Relaxed structures: Mg9InSn2

In Mg9InSn2, one In atom in 4 was replaced by Zn, Tl or Pb. All runs used one cell of 48 atoms, in which the atoms and the lattice relaxed.

Mg9InSn2 (P4/mmm), relaxed in r2SCAN:
{"group": "P4/mmm", "cell": {"a": 4.448, "c": 13.441}, "sites": [["In", "1c", 0.5, 0.5, 0], ["Mg", "1a", 0, 0, 0], ["Mg", "2e", 0, 0.5, 0.5], ["Mg", "2g", 0, 0, 0.334], ["Mg", "4i", 0, 0.5, 0.1661], ["Sn", "2h", 0.5, 0.5, 0.333]]}

Mg9InSn2 (P4/mmm), relaxed in PBEsol:
{"group": "P4/mmm", "cell": {"a": 4.441, "c": 13.419}, "sites": [["In", "1c", 0.5, 0.5, 0], ["Mg", "1a", 0, 0, 0], ["Mg", "2e", 0, 0.5, 0.5], ["Mg", "2g", 0, 0, 0.3336], ["Mg", "4i", 0, 0.5, 0.166], ["Sn", "2h", 0.5, 0.5, 0.3334]]}

Zn substituting for In in Mg9InSn2 (P4/mmm), 1 in 4, relaxed in r2SCAN:
{"group": "I4/mmm", "cell": {"a": 8.884, "c": 26.73}, "sites": [["In", "2b", 0, 0, 0.5], ["In", "4c", 0, 0.5, 0], ["Mg", "8h", 0.2458, 0.2458, 0], ["Mg", "16m", 0.2494, 0.2494, 0.1663], ["Mg", "16n", 0, 0.246, 0.0815], ["Mg", "16n", 0, 0.2503, 0.2502], ["Mg", "16n", 0, 0.2507, 0.4176], ["Sn", "4e", 0, 0, 0.1664], ["Sn", "4e", 0, 0, 0.3338], ["Sn", "8g", 0, 0.5, 0.1657], ["Zn", "2a", 0, 0, 0]]}

Zn substituting for In in Mg9InSn2 (P4/mmm), 1 in 4, relaxed in PBEsol:
{"group": "I4/mmm", "cell": {"a": 8.866, "c": 26.725}, "sites": [["In", "2b", 0, 0, 0.5], ["In", "4c", 0, 0.5, 0], ["Mg", "8h", 0.2455, 0.2455, 0], ["Mg", "16m", 0.2494, 0.2494, 0.1663], ["Mg", "16n", 0, 0.2459, 0.0817], ["Mg", "16n", 0, 0.2504, 0.2502], ["Mg", "16n", 0, 0.2507, 0.4175], ["Sn", "4e", 0, 0, 0.1667], ["Sn", "4e", 0, 0, 0.3337], ["Sn", "8g", 0, 0.5, 0.1658], ["Zn", "2a", 0, 0, 0]]}

Tl substituting for In in Mg9InSn2 (P4/mmm), 1 in 4, relaxed in r2SCAN:
{"group": "I4/mmm", "cell": {"a": 8.895, "c": 26.91}, "sites": [["In", "2a", 0, 0, 0], ["In", "4c", 0, 0.5, 0], ["Mg", "8h", 0.2491, 0.2491, 0], ["Mg", "16m", 0.2499, 0.2499, 0.1671], ["Mg", "16n", 0, 0.2497, 0.0832], ["Mg", "16n", 0, 0.25, 0.25], ["Mg", "16n", 0, 0.251, 0.4166], ["Sn", "4e", 0, 0, 0.1665], ["Sn", "4e", 0, 0, 0.3338], ["Sn", "8g", 0, 0.5, 0.1665], ["Tl", "2b", 0, 0, 0.5]]}

Tl substituting for In in Mg9InSn2 (P4/mmm), 1 in 4, relaxed in PBEsol:
{"group": "I4/mmm", "cell": {"a": 8.881, "c": 26.871}, "sites": [["In", "2a", 0, 0, 0], ["In", "4c", 0, 0.5, 0], ["Mg", "8h", 0.249, 0.249, 0], ["Mg", "16m", 0.2499, 0.2499, 0.167], ["Mg", "16n", 0, 0.2497, 0.0832], ["Mg", "16n", 0, 0.25, 0.25], ["Mg", "16n", 0, 0.2511, 0.4166], ["Sn", "4e", 0, 0, 0.1668], ["Sn", "4e", 0, 0, 0.3336], ["Sn", "8g", 0, 0.5, 0.1668], ["Tl", "2b", 0, 0, 0.5]]}

Pb substituting for In in Mg9InSn2 (P4/mmm), 1 in 4, relaxed in r2SCAN:
{"group": "I4/mmm", "cell": {"a": 8.894, "c": 26.991}, "sites": [["In", "2a", 0, 0, 0], ["In", "4c", 0, 0.5, 0], ["Mg", "8h", 0.2484, 0.2484, 0], ["Mg", "16m", 0.2498, 0.2498, 0.1673], ["Mg", "16n", 0, 0.25, 0.0835], ["Mg", "16n", 0, 0.25, 0.2502], ["Mg", "16n", 0, 0.2525, 0.416], ["Pb", "2b", 0, 0, 0.5], ["Sn", "4e", 0, 0, 0.1662], ["Sn", "4e", 0, 0, 0.3338], ["Sn", "8g", 0, 0.5, 0.167]]}

Pb substituting for In in Mg9InSn2 (P4/mmm), 1 in 4, relaxed in PBEsol:
{"group": "I4/mmm", "cell": {"a": 8.879, "c": 26.943}, "sites": [["In", "2a", 0, 0, 0], ["In", "4c", 0, 0.5, 0], ["Mg", "8h", 0.2482, 0.2482, 0], ["Mg", "16m", 0.2498, 0.2498, 0.1672], ["Mg", "16n", 0, 0.25, 0.2502], ["Mg", "16n", 0, 0.25, 0.0834], ["Mg", "16n", 0, 0.2524, 0.4161], ["Pb", "2b", 0, 0, 0.5], ["Sn", "4e", 0, 0, 0.1665], ["Sn", "4e", 0, 0, 0.3336], ["Sn", "8g", 0, 0.5, 0.1673]]}
